InGaAlN3 (P3m1)

InGaAlN3 was built from InGaAlAs3 (P3m1; itself made from GaAs by substitution) by replacing As by N.

We optimised the atoms and lattice with plane-wave PBEsol in VASP, keeping the symmetry. We then ran the hybrid B3LYP (VASP) on the result. For comparison we relaxed it with the machine-learned potential SevenNet-0.

Computing times, on virtual CPUs of a shared server
Method | k-points | One run
PBEsol (VASP) | 9×9×3 | not given
rSCAN (GPAW) | 9×9×3 | 2.3 min on 2 CPUs
B3LYP (VASP) | 5×5×2 | not given
SevenNet-0 | n/a | under 1 s on 1 CPU
One run is the wall time to compute the 6-atom cell from scratch, at fixed geometry with those k-points, plus any analysis of its bands, orbitals and charges, which differs between methods.

The hardness isn't simulated, but is estimated as 0.151 times the shear modulus, by Teter's empirical rule. In tests on known covalent crystals, that was typically within 20% of the measured hardness, and at times 50% off. It leaves out the hardening of real samples by alloying, dopants and other defects.

data_InGaAlN3
_symmetry_space_group_name_H-M 'P3m1'
_symmetry_Int_Tables_number 156
_cell_length_a 3.259
_cell_length_b 3.259
_cell_length_c 8.082
_cell_angle_alpha 90
_cell_angle_beta 90
_cell_angle_gamma 120
loop_
_atom_site_label
_atom_site_fract_x
_atom_site_fract_y
_atom_site_fract_z
Al1 0.6667 0.3333 0.6745
Ga1 0 0 0.9872
N1 0 0 0.7456
N2 0.6667 0.3333 0.4443
N3 0.3333 0.6667 0.0656
In1 0.3333 0.6667 0.3328

At 0 K, PBEsol finds no imaginary vibration at the zone centre.

Property | Method and value
Band gap (eV) | PBEsol gives 0.81, B3LYP gives 2.43
Formation energy (eV/atom) | PBEsol gives −0.627, SevenNet-0 gives −0.545
Volume per atom (Å³) | PBEsol gives 12.39, SevenNet-0 gives 12.76
Bulk modulus (GPa) | PBEsol gives 169, SevenNet-0 gives 163
Vickers hardness estimate (GPa) | PBEsol gives 12.4, SevenNet-0 gives 11.4
Harmonic-mean electron mass (m_e) | PBEsol gives 0.135

In PBEsol the gap is direct; the valence edge is mainly N p.